Relaxed structures: Pd3Al

In Pd3Al, every Al atom was replaced by Zn, Ge or In. Each began in the structure of Pd3Al, and the atoms and the lattice relaxed within its symmetry.

Pd3Al (Fm-3m), unstable to distortion according to a learned potential, relaxed in optB86b-vdW (VASP):
{"group": "Fm-3m", "cell": {"a": 6.168}, "sites": [["Al", "4b", 0, 0, 0.5], ["Pd", "4a", 0, 0, 0], ["Pd", "8c", 0.25, 0.25, 0.25]]}

Pd3Al (Fm-3m), unstable to distortion according to a learned potential, relaxed in SCAN+rVV10 (VASP):
{"group": "Fm-3m", "cell": {"a": 6.123}, "sites": [["Al", "4b", 0, 0, 0.5], ["Pd", "4a", 0, 0, 0], ["Pd", "8c", 0.25, 0.25, 0.25]]}

Pd3Al (Fm-3m), unstable to distortion according to a learned potential, relaxed in MS2 (VASP):
{"group": "Fm-3m", "cell": {"a": 6.132}, "sites": [["Al", "4b", 0, 0, 0.5], ["Pd", "4a", 0, 0, 0], ["Pd", "8c", 0.25, 0.25, 0.25]]}

Pd3Al (Fm-3m), unstable to distortion according to a learned potential, relaxed in LDA (SIESTA):
{"group": "Fm-3m", "cell": {"a": 6.071}, "sites": [["Al", "4b", 0, 0, 0.5], ["Pd", "4a", 0, 0, 0], ["Pd", "8c", 0.25, 0.25, 0.25]]}

Pd3Zn (Fm-3m), unstable to distortion according to a learned potential, relaxed in r2SCAN (VASP):
{"group": "Fm-3m", "cell": {"a": 6.173}, "sites": [["Pd", "4a", 0, 0, 0], ["Pd", "8c", 0.25, 0.25, 0.25], ["Zn", "4b", 0, 0, 0.5]]}

Pd3Zn (Fm-3m), unstable to distortion according to a learned potential, relaxed in PBEsol (Quantum ESPRESSO):
{"group": "Fm-3m", "cell": {"a": 6.123}, "sites": [["Pd", "4a", 0, 0, 0], ["Pd", "8c", 0.25, 0.25, 0.25], ["Zn", "4b", 0, 0, 0.5]]}

Pd3Zn (Fm-3m), unstable to distortion according to a learned potential, relaxed in SCAN+rVV10 (VASP):
{"group": "Fm-3m", "cell": {"a": 6.125}, "sites": [["Pd", "4a", 0, 0, 0], ["Pd", "8c", 0.25, 0.25, 0.25], ["Zn", "4b", 0, 0, 0.5]]}

Pd3Zn (Fm-3m), unstable to distortion according to a learned potential, relaxed in MS2 (VASP):
{"group": "Fm-3m", "cell": {"a": 6.123}, "sites": [["Pd", "4a", 0, 0, 0], ["Pd", "8c", 0.25, 0.25, 0.25], ["Zn", "4b", 0, 0, 0.5]]}

Pd3Zn (Fm-3m), unstable to distortion according to a learned potential, relaxed in LDA (SIESTA):
{"group": "Fm-3m", "cell": {"a": 6.052}, "sites": [["Pd", "4a", 0, 0, 0], ["Pd", "8c", 0.25, 0.25, 0.25], ["Zn", "4b", 0, 0, 0.5]]}

Pd3Ge (Fm-3m), unstable to distortion according to a learned potential, relaxed in r2SCAN (VASP):
{"group": "Fm-3m", "cell": {"a": 6.192}, "sites": [["Ge", "4b", 0, 0, 0.5], ["Pd", "4a", 0, 0, 0], ["Pd", "8c", 0.25, 0.25, 0.25]]}

Pd3Ge (Fm-3m), unstable to distortion according to a learned potential, relaxed in PBEsol (Quantum ESPRESSO):
{"group": "Fm-3m", "cell": {"a": 6.149}, "sites": [["Ge", "4b", 0, 0, 0.5], ["Pd", "4a", 0, 0, 0], ["Pd", "8c", 0.25, 0.25, 0.25]]}

Pd3Ge (Fm-3m), unstable to distortion according to a learned potential, relaxed in SCAN+rVV10 (VASP):
{"group": "Fm-3m", "cell": {"a": 6.148}, "sites": [["Ge", "4b", 0, 0, 0.5], ["Pd", "4a", 0, 0, 0], ["Pd", "8c", 0.25, 0.25, 0.25]]}

Pd3Ge (Fm-3m), unstable to distortion according to a learned potential, relaxed in MS2 (VASP):
{"group": "Fm-3m", "cell": {"a": 6.145}, "sites": [["Ge", "4b", 0, 0, 0.5], ["Pd", "4a", 0, 0, 0], ["Pd", "8c", 0.25, 0.25, 0.25]]}

Pd3Ge (Fm-3m), unstable to distortion according to a learned potential, relaxed in LDA (SIESTA):
{"group": "Fm-3m", "cell": {"a": 6.099}, "sites": [["Ge", "4b", 0, 0, 0.5], ["Pd", "4a", 0, 0, 0], ["Pd", "8c", 0.25, 0.25, 0.25]]}

Pd3In (Fm-3m), unstable to distortion according to a learned potential, relaxed in PBEsol (Quantum ESPRESSO):
{"group": "Fm-3m", "cell": {"a": 6.309}, "sites": [["In", "4b", 0, 0, 0.5], ["Pd", "4a", 0, 0, 0], ["Pd", "8c", 0.25, 0.25, 0.25]]}

Pd3In (Fm-3m), unstable to distortion according to a learned potential, relaxed in optB86b-vdW (VASP):
{"group": "Fm-3m", "cell": {"a": 6.36}, "sites": [["In", "4b", 0, 0, 0.5], ["Pd", "4a", 0, 0, 0], ["Pd", "8c", 0.25, 0.25, 0.25]]}

Pd3In (Fm-3m), unstable to distortion according to a learned potential, relaxed in SCAN+rVV10 (VASP):
{"group": "Fm-3m", "cell": {"a": 6.322}, "sites": [["In", "4b", 0, 0, 0.5], ["Pd", "4a", 0, 0, 0], ["Pd", "8c", 0.25, 0.25, 0.25]]}

Pd3In (Fm-3m), unstable to distortion according to a learned potential, relaxed in MS2 (VASP):
{"group": "Fm-3m", "cell": {"a": 6.317}, "sites": [["In", "4b", 0, 0, 0.5], ["Pd", "4a", 0, 0, 0], ["Pd", "8c", 0.25, 0.25, 0.25]]}

Pd3In (Fm-3m), unstable to distortion according to a learned potential, relaxed in LDA (SIESTA):
{"group": "Fm-3m", "cell": {"a": 6.254}, "sites": [["In", "4b", 0, 0, 0.5], ["Pd", "4a", 0, 0, 0], ["Pd", "8c", 0.25, 0.25, 0.25]]}

Pd3In (Fm-3m), held on the lattice of Pd3Al, relaxed in r2SCAN (VASP):
{"group": "Fm-3m", "cell": {"a": 6.164}, "sites": [["In", "4b", 0, 0, 0.5], ["Pd", "4a", 0, 0, 0], ["Pd", "8c", 0.25, 0.25, 0.25]]}

Pd3In (Fm-3m), held on the lattice of Pd3Al, relaxed in PBEsol (Quantum ESPRESSO):
{"group": "Fm-3m", "cell": {"a": 6.132}, "sites": [["In", "4b", 0, 0, 0.5], ["Pd", "4a", 0, 0, 0], ["Pd", "8c", 0.25, 0.25, 0.25]]}

Pd3In (Fm-3m), held on the lattice of Pd3Al, relaxed in SCAN+rVV10 (VASP):
{"group": "Fm-3m", "cell": {"a": 6.123}, "sites": [["In", "4b", 0, 0, 0.5], ["Pd", "4a", 0, 0, 0], ["Pd", "8c", 0.25, 0.25, 0.25]]}

Pd3In (Fm-3m), held on the lattice of Pd3Al, relaxed in MS2 (VASP):
{"group": "Fm-3m", "cell": {"a": 6.132}, "sites": [["In", "4b", 0, 0, 0.5], ["Pd", "4a", 0, 0, 0], ["Pd", "8c", 0.25, 0.25, 0.25]]}

Pd3In (Fm-3m), held on the lattice of Pd3Al, relaxed in LDA (SIESTA):
{"group": "Fm-3m", "cell": {"a": 6.071}, "sites": [["In", "4b", 0, 0, 0.5], ["Pd", "4a", 0, 0, 0], ["Pd", "8c", 0.25, 0.25, 0.25]]}
